RbNaGeAs2 (Ima2)

This crystal was built from KNaGeAs2 (Ima2; itself made from K2GeAs2 by substitution) by replacing K by Rb.

PBE: plane-wave DFT (GPAW), gave the structure
HSE06@PBE: hybrid DFT (GPAW), at the PBE geometry
PET-OMat-S: machine-learned potential, relaxed for itself

Computing times, on virtual CPUs of a shared server
Method | k-points | One run
PBE (GPAW) | 5×5×5 | 4.5 min on 2 CPUs
HSE06@PBE (GPAW) | 3×3×3 | 2.5 min on 4 CPUs
PET-OMat-S | n/a | under 1 s on 1 CPU
One run is the wall time to compute the 10-atom cell from scratch, at fixed geometry with those k-points, plus any analysis of its bands, orbitals and charges, which differs between methods.

A machine-learned potential finds that this structure, once disturbed, distorts and gains at least 41 meV per atom.

The crystal is orthorhombic (Ima2). Its primitive cell in extended XYZ format, in Å:
10
Lattice="3.3186 -3.3166 -7.5089 -3.3186 3.3166 -7.5089 3.3186 3.3166 7.5089" pbc="T T T"
Na 0.828 1.658 -5.275
Na 2.49 1.658 2.234
Rb 2.033 -1.658 -8.957
Rb 1.285 4.975 -1.448
Ge 3.319 0 -3.984
Ge 0 0 -11.493
As 2.214 -1.658 -5.47
As 1.259 1.658 -10.105
As 2.06 1.658 -2.596
As 1.105 4.975 2.039

Rb has 5 As at 3.49 to 3.59 and 2 Ge at 3.65 Å.

At 0 K, PET-OMat-S finds almost no stiffness against one strain.

Property | Method and value
Band gap (eV) | PBE gives 0.73, HSE06@PBE gives 1.32
Formation energy (eV/atom) | PBE gives −0.318, PET-OMat-S gives −0.310
Volume per atom (Å³) | PBE gives 33.06, PET-OMat-S gives 33.13
Harmonic-mean electron mass (m_e) | PBE gives 0.167

In PBE the gap is indirect; the valence edge is mainly As p. Local-orbital LDA in the program SIESTA has no result, as it relaxes the crystal to another structure.